Orthorhombic Hf3TaCN3 from first principles

This crystal was modelled from Hf3ZrCN3 (Pmmm; itself made from HfN by substitution) by replacing Zr by Ta.

The geometry is from r2SCAN (our DFT code, 500 eV cutoff) under symmetry constraints. Values from the hybrid HSE06 (our DFT code) and PBEsol (our DFT code) follow a separate relaxation.

Computing times, on virtual CPUs of a shared AMD EPYC server
Method | k-points | One run
r2SCAN (our DFT code) | 12×9×6 | 98 s on 1 CPU
r2SCAN (VASP) | 12×9×6 | not given
PBEsol (our DFT code) | 12×9×6 | 62 s on 1 CPU
r2SCAN+SOC (our DFT code) | 12×9×6 | 1.8 min on 2 CPUs
MS0 (VASP) | 12×9×6 | not given
HSEsol (our DFT code) | 10×7×5 | 51 s on 6 CPUs
HSE06 (our DFT code) | 10×7×5 | 52 s on 6 CPUs
One run is the wall time to compute the 8-atom cell from scratch, at fixed geometry with those k-points, plus any analysis of its bands, orbitals and charges, which differs between methods.

The formation energy's elemental references include diamond-cubic C. HSE06 tends to make a metal's bands too wide and its moments too large, so a GGA is often nearer to measurement. The density of states is a broadened average over interpolated bands, and can be 20% or more from the value at the Fermi level itself.

The crystal is orthorhombic (Pmmm). Its primitive cell in extended XYZ format, in Å:
8
Lattice="3.1966 0 0 0 4.5183 0 0 0 6.3905" pbc="T T T"
C 0 2.259 3.195
N 0 2.259 0
N 1.598 0 1.581
N 1.598 0 4.81
Ta 0 0 0
Hf 0 0 3.195
Hf 1.598 2.259 4.796
Hf 1.598 2.259 1.594

Property | r2SCAN | HSE06 | PBEsol
Formation energy (eV/atom) | −1.505 | −1.409 | −1.484
Volume per atom (Å³) | 11.54 | 11.49 | 11.35
Bulk modulus (GPa) | n/a | 294 | 292
Density of states at E_F (states/eV per atom) | 0.30 | 0.25 | 0.31
Shear modulus (GPa) | n/a | 180 | 176
Debye temperature from elasticity (K) | n/a | 526 | 520

It has no band gap in r2SCAN, and the states at the Fermi level are mainly Hf d and Ta d. It has none in HSEsol or HSE06 either. Local-orbital LDA in the program SIESTA disagrees on the formation energy, giving −1.913 eV/atom.

At 0 K, PBEsol finds an imaginary vibration in a supercell of 192 atoms, which may only come from too few k-points, though HSE06 finds no imaginary vibration at the zone centre.